Relaxed structures: ScVC2

Biaxial strain was applied to ScVC2 in the (0001) plane. Positive strain is tensile. Indices refer to the conventional cell of the ordered crystal (R-3m). The atoms and the rest of the lattice relaxed, so that the only stress is the imposed one.

ScVC2 (R-3m), relaxed in LDA (VASP):
{"group": "R-3m", "cell": {"a": 3.02, "c": 15.179}, "sites": [["C", "6c", 0, 0, 0.2407], ["Sc", "3a", 0, 0, 0], ["V", "3b", 0, 0, 0.5]]}

ScVC2 (R-3m), -0.75% biaxial strain in the (0001) plane, relaxed in PBE (GPAW):
{"group": "R-3m", "cell": {"a": 3.051, "c": 15.498}, "sites": [["C", "6c", 0, 0, 0.2412], ["Sc", "3a", 0, 0, 0], ["V", "3b", 0, 0, 0.5]]}

ScVC2 (R-3m), -0.75% biaxial strain in the (0001) plane, relaxed in LDA (VASP):
{"group": "R-3m", "cell": {"a": 2.998, "c": 15.26}, "sites": [["C", "6c", 0, 0, 0.2407], ["Sc", "3a", 0, 0, 0], ["V", "3b", 0, 0, 0.5]]}

ScVC2 (R-3m), +0.75% biaxial strain in the (0001) plane, relaxed in PBE (GPAW):
{"group": "R-3m", "cell": {"a": 3.097, "c": 15.344}, "sites": [["C", "6c", 0, 0, 0.2411], ["Sc", "3a", 0, 0, 0], ["V", "3b", 0, 0, 0.5]]}

ScVC2 (R-3m), +0.75% biaxial strain in the (0001) plane, relaxed in LDA (VASP):
{"group": "R-3m", "cell": {"a": 3.043, "c": 15.098}, "sites": [["C", "6c", 0, 0, 0.2406], ["Sc", "3a", 0, 0, 0], ["V", "3b", 0, 0, 0.5]]}

ScVC2 (R-3m), +1.5% biaxial strain in the (0001) plane, relaxed in PBE (GPAW):
{"group": "R-3m", "cell": {"a": 3.12, "c": 15.267}, "sites": [["C", "6c", 0, 0, 0.241], ["Sc", "3a", 0, 0, 0], ["V", "3b", 0, 0, 0.5]]}

ScVC2 (R-3m), +1.5% biaxial strain in the (0001) plane, relaxed in LDA (VASP):
{"group": "R-3m", "cell": {"a": 3.066, "c": 15.018}, "sites": [["C", "6c", 0, 0, 0.2406], ["Sc", "3a", 0, 0, 0], ["V", "3b", 0, 0, 0.5]]}

ScVC2 (R-3m), +1.5% biaxial strain in the (0001) plane, other dimensions held, relaxed in PBE (GPAW):
{"group": "R-3m", "cell": {"a": 3.12, "c": 15.421}, "sites": [["C", "6c", 0, 0, 0.241], ["Sc", "3a", 0, 0, 0], ["V", "3b", 0, 0, 0.5]]}

ScVC2 (R-3m), +1.5% biaxial strain in the (0001) plane, other dimensions held, relaxed in LDA (VASP):
{"group": "R-3m", "cell": {"a": 3.066, "c": 15.18}, "sites": [["C", "6c", 0, 0, 0.2405], ["Sc", "3a", 0, 0, 0], ["V", "3b", 0, 0, 0.5]]}
